Relaxed structures: La3SnO

Biaxial strain was applied to La3SnO in the (001) plane. Positive strain is tensile. Indices refer to the conventional cell of the ordered crystal (Pm-3m). The atoms and the rest of the lattice relaxed, so that the only stress is the imposed one.

La3SnO (Pm-3m), relaxed in OFR2 (VASP):
{"group": "Pm-3m", "cell": {"a": 5.007}, "sites": [["La", "3c", 0, 0.5, 0.5], ["O", "1b", 0.5, 0.5, 0.5], ["Sn", "1a", 0, 0, 0]]}

La3SnO (Pm-3m), relaxed in HSE06 (our DFT code):
{"group": "Pm-3m", "cell": {"a": 5.049}, "sites": [["La", "3c", 0, 0.5, 0.5], ["O", "1b", 0.5, 0.5, 0.5], ["Sn", "1a", 0, 0, 0]]}

La3SnO (Pm-3m), relaxed in LDA (CP2K):
{"group": "Pm-3m", "cell": {"a": 4.984}, "sites": [["La", "3c", 0, 0.5, 0.5], ["O", "1b", 0.5, 0.5, 0.5], ["Sn", "1a", 0, 0, 0]]}

La3SnO (Pm-3m), -1.6% biaxial strain in the (001) plane, relaxed in r2SCAN (our DFT code):
{"group": "P4/mmm", "cell": {"a": 4.98, "c": 5.118}, "sites": [["La", "1c", 0.5, 0.5, 0], ["La", "2e", 0, 0.5, 0.5], ["O", "1d", 0.5, 0.5, 0.5], ["Sn", "1a", 0, 0, 0]]}

La3SnO (Pm-3m), -1.6% biaxial strain in the (001) plane, relaxed in PBEsol (our DFT code):
{"group": "P4/mmm", "cell": {"a": 4.91, "c": 5.043}, "sites": [["La", "1c", 0.5, 0.5, 0], ["La", "2e", 0, 0.5, 0.5], ["O", "1d", 0.5, 0.5, 0.5], ["Sn", "1a", 0, 0, 0]]}

La3SnO (Pm-3m), -1.6% biaxial strain in the (001) plane, relaxed in AM05 (VASP):
{"group": "P4/mmm", "cell": {"a": 4.912, "c": 5.044}, "sites": [["La", "1c", 0.5, 0.5, 0], ["La", "2e", 0, 0.5, 0.5], ["O", "1d", 0.5, 0.5, 0.5], ["Sn", "1a", 0, 0, 0]]}

La3SnO (Pm-3m), -1.6% biaxial strain in the (001) plane, relaxed in OFR2 (VASP):
{"group": "P4/mmm", "cell": {"a": 4.927, "c": 5.062}, "sites": [["La", "1c", 0.5, 0.5, 0], ["La", "2e", 0, 0.5, 0.5], ["O", "1d", 0.5, 0.5, 0.5], ["Sn", "1a", 0, 0, 0]]}

La3SnO (Pm-3m), -1.6% biaxial strain in the (001) plane, relaxed in HSE06 (our DFT code):
{"group": "P4/mmm", "cell": {"a": 4.968, "c": 5.115}, "sites": [["La", "1c", 0.5, 0.5, 0], ["La", "2e", 0, 0.5, 0.5], ["O", "1d", 0.5, 0.5, 0.5], ["Sn", "1a", 0, 0, 0]]}

La3SnO (Pm-3m), -1.6% biaxial strain in the (001) plane, relaxed in LDA (CP2K):
{"group": "P4/mmm", "cell": {"a": 4.904, "c": 5.043}, "sites": [["La", "1c", 0.5, 0.5, 0], ["La", "2e", 0, 0.5, 0.5], ["O", "1d", 0.5, 0.5, 0.5], ["Sn", "1a", 0, 0, 0]]}

La3SnO (Pm-3m), -0.8% biaxial strain in the (001) plane, relaxed in r2SCAN (our DFT code):
{"group": "P4/mmm", "cell": {"a": 5.02, "c": 5.088}, "sites": [["La", "1c", 0.5, 0.5, 0], ["La", "2e", 0, 0.5, 0.5], ["O", "1d", 0.5, 0.5, 0.5], ["Sn", "1a", 0, 0, 0]]}

La3SnO (Pm-3m), -0.8% biaxial strain in the (001) plane, relaxed in PBEsol (our DFT code):
{"group": "P4/mmm", "cell": {"a": 4.95, "c": 5.016}, "sites": [["La", "1c", 0.5, 0.5, 0], ["La", "2e", 0, 0.5, 0.5], ["O", "1d", 0.5, 0.5, 0.5], ["Sn", "1a", 0, 0, 0]]}

La3SnO (Pm-3m), -0.8% biaxial strain in the (001) plane, relaxed in AM05 (VASP):
{"group": "P4/mmm", "cell": {"a": 4.952, "c": 5.018}, "sites": [["La", "1c", 0.5, 0.5, 0], ["La", "2e", 0, 0.5, 0.5], ["O", "1d", 0.5, 0.5, 0.5], ["Sn", "1a", 0, 0, 0]]}

La3SnO (Pm-3m), -0.8% biaxial strain in the (001) plane, relaxed in OFR2 (VASP):
{"group": "P4/mmm", "cell": {"a": 4.967, "c": 5.033}, "sites": [["La", "1c", 0.5, 0.5, 0], ["La", "2e", 0, 0.5, 0.5], ["O", "1d", 0.5, 0.5, 0.5], ["Sn", "1a", 0, 0, 0]]}

La3SnO (Pm-3m), -0.8% biaxial strain in the (001) plane, relaxed in HSE06 (our DFT code):
{"group": "P4/mmm", "cell": {"a": 5.009, "c": 5.082}, "sites": [["La", "1c", 0.5, 0.5, 0], ["La", "2e", 0, 0.5, 0.5], ["O", "1d", 0.5, 0.5, 0.5], ["Sn", "1a", 0, 0, 0]]}

La3SnO (Pm-3m), -0.8% biaxial strain in the (001) plane, relaxed in LDA (CP2K):
{"group": "P4/mmm", "cell": {"a": 4.944, "c": 5.012}, "sites": [["La", "1c", 0.5, 0.5, 0], ["La", "2e", 0, 0.5, 0.5], ["O", "1d", 0.5, 0.5, 0.5], ["Sn", "1a", 0, 0, 0]]}

La3SnO (Pm-3m), +0.8% biaxial strain in the (001) plane, relaxed in r2SCAN (our DFT code):
{"group": "P4/mmm", "cell": {"a": 5.101, "c": 5.033}, "sites": [["La", "1c", 0.5, 0.5, 0], ["La", "2e", 0, 0.5, 0.5], ["O", "1d", 0.5, 0.5, 0.5], ["Sn", "1a", 0, 0, 0]]}

La3SnO (Pm-3m), +0.8% biaxial strain in the (001) plane, relaxed in PBEsol (our DFT code):
{"group": "P4/mmm", "cell": {"a": 5.03, "c": 4.965}, "sites": [["La", "1c", 0.5, 0.5, 0], ["La", "2e", 0, 0.5, 0.5], ["O", "1d", 0.5, 0.5, 0.5], ["Sn", "1a", 0, 0, 0]]}

La3SnO (Pm-3m), +0.8% biaxial strain in the (001) plane, relaxed in AM05 (VASP):
{"group": "P4/mmm", "cell": {"a": 5.032, "c": 4.968}, "sites": [["La", "1c", 0.5, 0.5, 0], ["La", "2e", 0, 0.5, 0.5], ["O", "1d", 0.5, 0.5, 0.5], ["Sn", "1a", 0, 0, 0]]}

La3SnO (Pm-3m), +0.8% biaxial strain in the (001) plane, relaxed in OFR2 (VASP):
{"group": "P4/mmm", "cell": {"a": 5.047, "c": 4.98}, "sites": [["La", "1c", 0.5, 0.5, 0], ["La", "2e", 0, 0.5, 0.5], ["O", "1d", 0.5, 0.5, 0.5], ["Sn", "1a", 0, 0, 0]]}

La3SnO (Pm-3m), +0.8% biaxial strain in the (001) plane, relaxed in HSE06 (our DFT code):
{"group": "P4/mmm", "cell": {"a": 5.09, "c": 5.018}, "sites": [["La", "1c", 0.5, 0.5, 0], ["La", "2e", 0, 0.5, 0.5], ["O", "1d", 0.5, 0.5, 0.5], ["Sn", "1a", 0, 0, 0]]}

La3SnO (Pm-3m), +0.8% biaxial strain in the (001) plane, relaxed in LDA (CP2K):
{"group": "P4/mmm", "cell": {"a": 5.024, "c": 4.955}, "sites": [["La", "1c", 0.5, 0.5, 0], ["La", "2e", 0, 0.5, 0.5], ["O", "1d", 0.5, 0.5, 0.5], ["Sn", "1a", 0, 0, 0]]}

La3SnO (Pm-3m), +1.6% biaxial strain in the (001) plane, relaxed in r2SCAN (our DFT code):
{"group": "P4/mmm", "cell": {"a": 5.142, "c": 5.004}, "sites": [["La", "1c", 0.5, 0.5, 0], ["La", "2e", 0, 0.5, 0.5], ["O", "1d", 0.5, 0.5, 0.5], ["Sn", "1a", 0, 0, 0]]}

La3SnO (Pm-3m), +1.6% biaxial strain in the (001) plane, relaxed in PBEsol (our DFT code):
{"group": "P4/mmm", "cell": {"a": 5.07, "c": 4.939}, "sites": [["La", "1c", 0.5, 0.5, 0], ["La", "2e", 0, 0.5, 0.5], ["O", "1d", 0.5, 0.5, 0.5], ["Sn", "1a", 0, 0, 0]]}

La3SnO (Pm-3m), +1.6% biaxial strain in the (001) plane, relaxed in AM05 (VASP):
{"group": "P4/mmm", "cell": {"a": 5.072, "c": 4.942}, "sites": [["La", "1c", 0.5, 0.5, 0], ["La", "2e", 0, 0.5, 0.5], ["O", "1d", 0.5, 0.5, 0.5], ["Sn", "1a", 0, 0, 0]]}

La3SnO (Pm-3m), +1.6% biaxial strain in the (001) plane, relaxed in OFR2 (VASP):
{"group": "P4/mmm", "cell": {"a": 5.087, "c": 4.955}, "sites": [["La", "1c", 0.5, 0.5, 0], ["La", "2e", 0, 0.5, 0.5], ["O", "1d", 0.5, 0.5, 0.5], ["Sn", "1a", 0, 0, 0]]}

La3SnO (Pm-3m), +1.6% biaxial strain in the (001) plane, relaxed in HSE06 (our DFT code):
{"group": "P4/mmm", "cell": {"a": 5.13, "c": 4.99}, "sites": [["La", "1c", 0.5, 0.5, 0], ["La", "2e", 0, 0.5, 0.5], ["O", "1d", 0.5, 0.5, 0.5], ["Sn", "1a", 0, 0, 0]]}

La3SnO (Pm-3m), +1.6% biaxial strain in the (001) plane, relaxed in LDA (CP2K):
{"group": "P4/mmm", "cell": {"a": 5.063, "c": 4.926}, "sites": [["La", "1c", 0.5, 0.5, 0], ["La", "2e", 0, 0.5, 0.5], ["O", "1d", 0.5, 0.5, 0.5], ["Sn", "1a", 0, 0, 0]]}

La3SnO (Pm-3m), +1.6% biaxial strain in the (001) plane, other dimensions held, relaxed in r2SCAN (our DFT code):
{"group": "P4/mmm", "cell": {"a": 5.142, "c": 5.061}, "sites": [["La", "1c", 0.5, 0.5, 0], ["La", "2e", 0, 0.5, 0.5], ["O", "1d", 0.5, 0.5, 0.5], ["Sn", "1a", 0, 0, 0]]}

La3SnO (Pm-3m), +1.6% biaxial strain in the (001) plane, other dimensions held, relaxed in PBEsol (our DFT code):
{"group": "P4/mmm", "cell": {"a": 5.07, "c": 4.99}, "sites": [["La", "1c", 0.5, 0.5, 0], ["La", "2e", 0, 0.5, 0.5], ["O", "1d", 0.5, 0.5, 0.5], ["Sn", "1a", 0, 0, 0]]}

La3SnO (Pm-3m), +1.6% biaxial strain in the (001) plane, other dimensions held, relaxed in AM05 (VASP):
{"group": "P4/mmm", "cell": {"a": 5.072, "c": 4.992}, "sites": [["La", "1c", 0.5, 0.5, 0], ["La", "2e", 0, 0.5, 0.5], ["O", "1d", 0.5, 0.5, 0.5], ["Sn", "1a", 0, 0, 0]]}

La3SnO (Pm-3m), +1.6% biaxial strain in the (001) plane, other dimensions held, relaxed in OFR2 (VASP):
{"group": "P4/mmm", "cell": {"a": 5.087, "c": 5.007}, "sites": [["La", "1c", 0.5, 0.5, 0], ["La", "2e", 0, 0.5, 0.5], ["O", "1d", 0.5, 0.5, 0.5], ["Sn", "1a", 0, 0, 0]]}

La3SnO (Pm-3m), +1.6% biaxial strain in the (001) plane, other dimensions held, relaxed in HSE06 (our DFT code):
{"group": "P4/mmm", "cell": {"a": 5.13, "c": 5.049}, "sites": [["La", "1c", 0.5, 0.5, 0], ["La", "2e", 0, 0.5, 0.5], ["O", "1d", 0.5, 0.5, 0.5], ["Sn", "1a", 0, 0, 0]]}

La3SnO (Pm-3m), +1.6% biaxial strain in the (001) plane, other dimensions held, relaxed in LDA (CP2K):
{"group": "P4/mmm", "cell": {"a": 5.063, "c": 4.984}, "sites": [["La", "1c", 0.5, 0.5, 0], ["La", "2e", 0, 0.5, 0.5], ["O", "1d", 0.5, 0.5, 0.5], ["Sn", "1a", 0, 0, 0]]}
